Relaxed structures: WMoGeSi3

A uniaxial stress strained WMoGeSi3 along [100]. Positive strain is tensile. Indices refer to the conventional cell of the ordered crystal (Cm). The atoms and the rest of the lattice relaxed, so that the only stress is the imposed one.

WMoGeSi3 (Cm), +1.5% uniaxial strain along [100], relaxed in PBEsol (VASP):
{"group": "Cm", "cell": {"a": 8.673, "b": 3.214, "c": 6.456, "beta": 112.55}, "sites": [["Ge", "2a", 0.1662, 0.5, 0.8336], ["Mo", "2a", 0.4977, 0.5, 0.4959], ["Si", "2a", 0.1636, 0.5, 0.3312], ["Si", "2a", 0.3364, 0, 0.6626], ["Si", "2a", 0.3369, 0, 0.1737], ["W", "2a", 0.4993, 0.5, 0.003]]}

WMoGeSi3 (Cm), +3% uniaxial strain along [100], relaxed in PBEsol (VASP):
{"group": "Cm", "cell": {"a": 8.801, "b": 3.206, "c": 6.458, "beta": 112.87}, "sites": [["Ge", "2a", 0.1662, 0.5, 0.8338], ["Mo", "2a", 0.4974, 0.5, 0.4959], ["Si", "2a", 0.1631, 0.5, 0.3312], ["Si", "2a", 0.3371, 0, 0.6627], ["Si", "2a", 0.3373, 0, 0.1737], ["W", "2a", 0.499, 0.5, 0.0027]]}

WMoGeSi3 (Cm), +4.5% uniaxial strain along [100], relaxed in PBEsol (VASP):
{"group": "Cm", "cell": {"a": 8.929, "b": 3.197, "c": 6.459, "beta": 113.17}, "sites": [["Ge", "2a", 0.1661, 0.5, 0.8338], ["Mo", "2a", 0.4971, 0.5, 0.4958], ["Si", "2a", 0.1625, 0.5, 0.3313], ["Si", "2a", 0.3377, 0, 0.1738], ["Si", "2a", 0.3379, 0, 0.6627], ["W", "2a", 0.4986, 0.5, 0.0025]]}

WMoGeSi3 (Cm), +4.5% uniaxial strain along [100], other dimensions held, relaxed in PBEsol (VASP):
{"group": "Cm", "cell": {"a": 8.929, "b": 3.224, "c": 6.497, "beta": 113.1}, "sites": [["Ge", "2a", 0.1658, 0.5, 0.8337], ["Mo", "2a", 0.4971, 0.5, 0.4957], ["Si", "2a", 0.1623, 0.5, 0.3309], ["Si", "2a", 0.338, 0, 0.174], ["Si", "2a", 0.3381, 0, 0.663], ["W", "2a", 0.4987, 0.5, 0.0026]]}
